Relaxed structures: Si5C

A uniaxial stress strained Si5C along [1-100]. Positive strain is tensile. The atoms and the rest of the lattice relaxed, so that the only stress is the imposed one.

Si5C (P-6m2), relaxed in HSE06:
{"group": "P-6m2", "cell": {"a": 3.568, "c": 18.068}, "sites": [["C", "2i", "2/3", "1/3", 0.2767], ["Si", "2h", "1/3", "2/3", 0.1158], ["Si", "2h", "1/3", "2/3", 0.246], ["Si", "2h", "1/3", "2/3", 0.4355], ["Si", "2i", "2/3", "1/3", 0.0648], ["Si", "2i", "2/3", "1/3", 0.3832]]}

Si5C (P-6m2), relaxed in HSEsol:
{"group": "P-6m2", "cell": {"a": 3.548, "c": 18.016}, "sites": [["C", "2i", "2/3", "1/3", 0.2765], ["Si", "2h", "1/3", "2/3", 0.116], ["Si", "2h", "1/3", "2/3", 0.2461], ["Si", "2h", "1/3", "2/3", 0.4356], ["Si", "2i", "2/3", "1/3", 0.0647], ["Si", "2i", "2/3", "1/3", 0.3829]]}

Si5C (P-6m2), -1% uniaxial strain along [1-100], relaxed in r2SCAN:
{"group": "Amm2", "cell": {"a": 18.109, "b": 3.588, "c": 6.132}, "sites": [["C", "4c", 0.2767, 0, 0.6667], ["Si", "4c", 0.0647, 0, 0.6677], ["Si", "4c", 0.1159, 0, 0.3324], ["Si", "4c", 0.2459, 0, 0.3341], ["Si", "4c", 0.383, 0, 0.6672], ["Si", "4c", 0.4357, 0, 0.3317]]}

Si5C (P-6m2), -1% uniaxial strain along [1-100], relaxed in PBEsol:
{"group": "Amm2", "cell": {"a": 18.116, "b": 3.567, "c": 6.093}, "sites": [["C", "4c", 0.2763, 0, 0.667], ["Si", "4c", 0.0644, 0, 0.6674], ["Si", "4c", 0.1173, 0, 0.3318], ["Si", "4c", 0.2472, 0, 0.3336], ["Si", "4c", 0.3821, 0, 0.6678], ["Si", "4c", 0.4359, 0, 0.3324]]}

Si5C (P-6m2), -1% uniaxial strain along [1-100], relaxed in HSE06:
{"group": "Amm2", "cell": {"a": 18.088, "b": 3.577, "c": 6.118}, "sites": [["C", "4c", 0.2767, 0, 0.6668], ["Si", "4c", 0.0647, 0, 0.6675], ["Si", "4c", 0.116, 0, 0.3325], ["Si", "4c", 0.2461, 0, 0.3344], ["Si", "4c", 0.3831, 0, 0.667], ["Si", "4c", 0.4356, 0, 0.3318]]}

Si5C (P-6m2), -1% uniaxial strain along [1-100], relaxed in HSEsol:
{"group": "Amm2", "cell": {"a": 18.037, "b": 3.557, "c": 6.084}, "sites": [["C", "4c", 0.2765, 0, 0.6668], ["Si", "4c", 0.0646, 0, 0.6675], ["Si", "4c", 0.1163, 0, 0.3323], ["Si", "4c", 0.2463, 0, 0.3342], ["Si", "4c", 0.3828, 0, 0.6672], ["Si", "4c", 0.4357, 0, 0.3321]]}

Si5C (P-6m2), -2% uniaxial strain along [1-100], relaxed in r2SCAN:
{"group": "Amm2", "cell": {"a": 18.125, "b": 3.6, "c": 6.07}, "sites": [["C", "4c", 0.2767, 0, 0.6671], ["Si", "4c", 0.0646, 0, 0.6685], ["Si", "4c", 0.1161, 0, 0.3313], ["Si", "4c", 0.246, 0, 0.3347], ["Si", "4c", 0.3828, 0, 0.668], ["Si", "4c", 0.4358, 0, 0.3305]]}

Si5C (P-6m2), -2% uniaxial strain along [1-100], relaxed in PBEsol:
{"group": "Amm2", "cell": {"a": 18.136, "b": 3.58, "c": 6.032}, "sites": [["C", "4c", 0.2763, 0, 0.6674], ["Si", "4c", 0.0643, 0, 0.6681], ["Si", "4c", 0.1176, 0, 0.3302], ["Si", "4c", 0.2473, 0, 0.3338], ["Si", "4c", 0.382, 0, 0.6691], ["Si", "4c", 0.436, 0, 0.3315]]}

Si5C (P-6m2), -2% uniaxial strain along [1-100], relaxed in HSE06:
{"group": "Amm2", "cell": {"a": 18.109, "b": 3.587, "c": 6.056}, "sites": [["C", "4c", 0.2767, 0, 0.6671], ["Si", "4c", 0.0646, 0, 0.6684], ["Si", "4c", 0.1163, 0, 0.3315], ["Si", "4c", 0.2462, 0, 0.3351], ["Si", "4c", 0.3829, 0, 0.6675], ["Si", "4c", 0.4357, 0, 0.3305]]}

Si5C (P-6m2), -2% uniaxial strain along [1-100], relaxed in HSEsol:
{"group": "Amm2", "cell": {"a": 18.057, "b": 3.569, "c": 6.022}, "sites": [["C", "4c", 0.2765, 0, 0.6672], ["Si", "4c", 0.0645, 0, 0.6682], ["Si", "4c", 0.1167, 0, 0.331], ["Si", "4c", 0.2464, 0, 0.3346], ["Si", "4c", 0.3826, 0, 0.6681], ["Si", "4c", 0.4359, 0, 0.3309]]}

Si5C (P-6m2), -3% uniaxial strain along [1-100], relaxed in r2SCAN:
{"group": "Amm2", "cell": {"a": 18.144, "b": 3.61, "c": 6.008}, "sites": [["C", "4c", 0.2767, 0, 0.6675], ["Si", "4c", 0.0645, 0, 0.6692], ["Si", "4c", 0.1165, 0, 0.33], ["Si", "4c", 0.2462, 0, 0.335], ["Si", "4c", 0.3827, 0, 0.6689], ["Si", "4c", 0.4359, 0, 0.3294]]}

Si5C (P-6m2), -3% uniaxial strain along [1-100], relaxed in PBEsol:
{"group": "Amm2", "cell": {"a": 18.155, "b": 3.593, "c": 5.97}, "sites": [["C", "4c", 0.2763, 0, 0.6681], ["Si", "4c", 0.0642, 0, 0.6688], ["Si", "4c", 0.1179, 0, 0.3286], ["Si", "4c", 0.2474, 0, 0.3342], ["Si", "4c", 0.3819, 0, 0.6702], ["Si", "4c", 0.4361, 0, 0.3301]]}

Si5C (P-6m2), -3% uniaxial strain along [1-100], relaxed in HSE06:
{"group": "Amm2", "cell": {"a": 18.125, "b": 3.598, "c": 5.994}, "sites": [["C", "4c", 0.2767, 0, 0.6677], ["Si", "4c", 0.0645, 0, 0.669], ["Si", "4c", 0.1166, 0, 0.33], ["Si", "4c", 0.2464, 0, 0.3353], ["Si", "4c", 0.3826, 0, 0.6687], ["Si", "4c", 0.4359, 0, 0.3293]]}

Si5C (P-6m2), -3% uniaxial strain along [1-100], relaxed in HSEsol:
{"group": "Amm2", "cell": {"a": 18.072, "b": 3.582, "c": 5.961}, "sites": [["C", "4c", 0.2765, 0, 0.668], ["Si", "4c", 0.0644, 0, 0.6686], ["Si", "4c", 0.117, 0, 0.3293], ["Si", "4c", 0.2465, 0, 0.3348], ["Si", "4c", 0.3822, 0, 0.6696], ["Si", "4c", 0.436, 0, 0.3298]]}

Si5C (P-6m2), -3% uniaxial strain along [1-100], other dimensions held, relaxed in r2SCAN:
{"group": "Amm2", "cell": {"a": 18.091, "b": 3.576, "c": 6.008}, "sites": [["C", "4c", 0.2765, 0, 0.6675], ["Si", "4c", 0.0644, 0, 0.6684], ["Si", "4c", 0.1167, 0, 0.3304], ["Si", "4c", 0.2462, 0, 0.3345], ["Si", "4c", 0.3825, 0, 0.6687], ["Si", "4c", 0.436, 0, 0.3305]]}

Si5C (P-6m2), -3% uniaxial strain along [1-100], other dimensions held, relaxed in PBEsol:
{"group": "Amm2", "cell": {"a": 18.095, "b": 3.553, "c": 5.97}, "sites": [["C", "4c", 0.2761, 0, 0.6677], ["Si", "4c", 0.064, 0, 0.6679], ["Si", "4c", 0.1182, 0, 0.3295], ["Si", "4c", 0.2474, 0, 0.3336], ["Si", "4c", 0.3816, 0, 0.6698], ["Si", "4c", 0.4363, 0, 0.3316]]}

Si5C (P-6m2), -3% uniaxial strain along [1-100], other dimensions held, relaxed in HSE06:
{"group": "Amm2", "cell": {"a": 18.067, "b": 3.568, "c": 5.994}, "sites": [["C", "4c", 0.2765, 0, 0.6675], ["Si", "4c", 0.0644, 0, 0.6683], ["Si", "4c", 0.1168, 0, 0.3305], ["Si", "4c", 0.2464, 0, 0.3348], ["Si", "4c", 0.3825, 0, 0.6684], ["Si", "4c", 0.4359, 0, 0.3304]]}

Si5C (P-6m2), -3% uniaxial strain along [1-100], other dimensions held, relaxed in HSEsol:
{"group": "Amm2", "cell": {"a": 18.015, "b": 3.548, "c": 5.961}, "sites": [["C", "4c", 0.2763, 0, 0.6677], ["Si", "4c", 0.0643, 0, 0.6679], ["Si", "4c", 0.1172, 0, 0.3299], ["Si", "4c", 0.2466, 0, 0.3343], ["Si", "4c", 0.3821, 0, 0.6692], ["Si", "4c", 0.4361, 0, 0.331]]}
